Relaxed structures: InAlPSb

One point defect at a time was put into InAlPSb: P vacancy; P-on-In antisite; Al-on-In antisite. The perfect cell has 32 atoms. Its lattice was held, and the atoms relaxed.

A neutral P vacancy in InAlPSb (Pmm2), 32-atom cell, relaxed in PBEsol (VASP):
{"group": "C2", "cell": {"a": 16.82, "b": 12.015, "c": 11.989, "beta": 134.55}, "sites": [["Al", "4c", 0.1134, 0.841, 0.9629], ["Al", "4c", 0.1211, 0.3668, 0.0008], ["Al", "4c", 0.1325, 0.3557, 0.5066], ["Al", "4c", 0.1358, 0.8694, 0.5188], ["In", "4c", 0.0762, 0.6833, 0.2073], ["In", "4c", 0.1246, 0.1334, 0.2493], ["In", "4c", 0.1284, 0.6269, 0.7454], ["In", "4c", 0.1339, 0.1417, 0.7529], ["P", "2a", 0, 0.2565, 0], ["P", "2b", 0, 0.2607, 0.5], ["P", "2b", 0, 0.7598, 0.5], ["P", "4c", 0.2452, 0.7556, 0.5003], ["P", "4c", 0.2459, 0.2544, 0.0103], ["Sb", "4c", 0.0003, 0.9921, 0.7375], ["Sb", "4c", 0.0072, 0.4881, 0.2589], ["Sb", "4c", 0.222, 0.5125, 0.2354], ["Sb", "4c", 0.2312, 0.9683, 0.226]]}

A neutral P-on-In antisite in InAlPSb (Pmm2), 32-atom cell, relaxed in PBEsol (VASP):
{"group": "Fmm2", "cell": {"a": 16.82, "b": 17.088, "c": 12.015}, "sites": [["Al", "16e", 0.1226, 0.1246, 0.7605], ["Al", "16e", 0.124, 0.1252, 0.2674], ["In", "4a", 0, 0, 0.9903], ["In", "8b", 0.25, 0.25, 0.4851], ["In", "8c", 0, 0.2462, 0.9864], ["In", "8d", 0.248, 0, 0.4852], ["P", "4a", 0, 0, 0.4806], ["P", "8c", 0, 0.1222, 0.8658], ["P", "8c", 0, 0.1268, 0.3743], ["P", "16e", 0.2483, 0.1243, 0.8637], ["Sb", "8d", 0.1161, 0, 0.6257], ["Sb", "8d", 0.1273, 0, 0.1379], ["Sb", "16e", 0.1249, 0.2488, 0.1354]]}

A neutral Al-on-In antisite in InAlPSb (Pmm2), 32-atom cell, relaxed in PBEsol (VASP):
{"group": "Fmm2", "cell": {"a": 16.82, "b": 17.088, "c": 12.015}, "sites": [["Al", "4a", 0, 0, 0.4842], ["Al", "16e", 0.1243, 0.1235, 0.2652], ["Al", "16e", 0.1244, 0.1242, 0.7612], ["In", "4a", 0, 0, 0.9854], ["In", "8b", 0.25, 0.25, 0.4855], ["In", "8c", 0, 0.2481, 0.4873], ["In", "8d", 0.2483, 0, 0.487], ["P", "8c", 0, 0.1187, 0.3722], ["P", "8c", 0, 0.1262, 0.8657], ["P", "16e", 0.2495, 0.1244, 0.865], ["Sb", "8d", 0.1186, 0, 0.6286], ["Sb", "8d", 0.1256, 0, 0.1341], ["Sb", "16e", 0.1252, 0.249, 0.136]]}
